Relaxed structures: InP

The amount of Ge in InP was varied, by putting it in place of one P atom in cells of 36, 16 and 8 atoms. In each cell the atoms and the lattice relaxed.

Ge substituting for P in InP (P63mc), 5.56% Ge, spin-polarized, relaxed in PBE (VASP):
{"group": "R3m", "cell": {"a": 12.641, "c": 20.761}, "sites": [["Ge", "3a", 0, 0, 0.5982], ["In", "3a", 0, 0, 0.0554], ["In", "3a", 0, 0, 0.3891], ["In", "3a", 0, 0, 0.7241], ["In", "9b", 0.2215, 0.4431, 0.2207], ["In", "9b", 0.2216, 0.4431, 0.5567], ["In", "9b", 0.2222, 0.4444, 0.8887], ["In", "18c", 0.0012, 0.3341, 0.3885], ["P", "3a", 0, 0, 0.2638], ["P", "3a", 0, 0, 0.9306], ["P", "9b", 0.2214, 0.4428, 0.096], ["P", "9b", 0.2218, 0.4437, 0.4323], ["P", "9b", 0.2221, 0.4442, 0.7637], ["P", "18c", 0.0011, 0.3344, 0.9305]]}

Ge substituting for P in InP (P63mc), 12.5% Ge, relaxed in PBE (VASP):
16
Lattice="-4.2101 0.0018 -7.006 4.2101 0.0018 -7.006 -4.2101 -7.2839 0.0019" pbc="T T T"
P -4.203 -4.839 -11.399
P -2.105 -1.231 -11.33
In -2.105 -6.085 -10.546
In 0.027 -2.426 -10.491
P -6.315 -6.056 -7.896
Ge -2.105 -6.085 -7.936
P -4.232 -2.42 -7.89
P 0.022 -2.42 -7.89
In -4.222 -4.836 -6.969
In 0.012 -4.836 -6.969
In -2.105 -1.22 -7.038
In 2.105 -1.236 -6.907
P -4.217 -4.841 -4.393
P -2.105 -1.226 -4.444
In -2.105 -6.054 -3.504
In -0.027 -2.427 -3.485

Ge substituting for P in InP (P63mc), 25% Ge, spin-polarized, relaxed in PBE (VASP):
8
Lattice="4.1966 0 0 -2.0983 3.6344 0 0 0 14.3114" pbc="T T T"
P 0 2.423 2.553
In 2.098 1.211 3.452
Ge 2.098 1.211 6.138
In 0 2.423 7.377
P 0 2.423 9.937
In 2.098 1.211 10.831
P 2.098 1.211 13.406
In 0 2.423 14.287
